Relaxed structures: LaFe4P12

A uniaxial stress strained LaFe4P12 along [111]. Positive strain is tensile. The atoms and the rest of the lattice relaxed, so that the only stress is the imposed one.

LaFe4P12 (Im-3), relaxed in PBE (GPAW):
{"group": "Im-3", "cell": {"a": 7.846}, "sites": [["Fe", "8c", 0.25, 0.25, 0.25], ["La", "2a", 0, 0, 0], ["P", "24g", 0, 0.1518, 0.3533]]}

LaFe4P12 (Im-3), -0.8% uniaxial strain along [111], relaxed in PBE (GPAW):
{"group": "R-3", "cell": {"a": 11.115, "c": 6.741}, "sites": [["Fe", "3b", 0, 0, 0.5], ["Fe", "9d", 0, 0.5, 0.5], ["La", "3a", 0, 0, 0], ["P", "18f", 0.0164, 0.185, 0.337], ["P", "18f", 0.0476, 0.5999, 0.8015]]}

LaFe4P12 (Im-3), -1.6% uniaxial strain along [111], relaxed in PBE (GPAW):
{"group": "R-3", "cell": {"a": 11.133, "c": 6.686}, "sites": [["Fe", "3b", 0, 0, 0.5], ["Fe", "9d", 0, 0.5, 0.5], ["La", "3a", 0, 0, 0], ["P", "18f", 0.0162, 0.1851, 0.3372], ["P", "18f", 0.048, 0.6003, 0.802]]}

LaFe4P12 (Im-3), -2.4% uniaxial strain along [111], relaxed in PBE (GPAW):
{"group": "R-3", "cell": {"a": 11.153, "c": 6.632}, "sites": [["Fe", "3b", 0, 0, 0.5], ["Fe", "9d", 0, 0.5, 0.5], ["La", "3a", 0, 0, 0], ["P", "18f", 0.0161, 0.1852, 0.3375], ["P", "18f", 0.0484, 0.6007, 0.8026]]}

LaFe4P12 (Im-3), -2.4% uniaxial strain along [111], other dimensions held, relaxed in PBE (GPAW):
{"group": "R-3", "cell": {"a": 11.096, "c": 6.632}, "sites": [["Fe", "3b", 0, 0, 0.5], ["Fe", "9d", 0, 0.5, 0.5], ["La", "3a", 0, 0, 0], ["P", "18f", 0.0161, 0.1851, 0.3375], ["P", "18f", 0.0481, 0.6006, 0.8024]]}
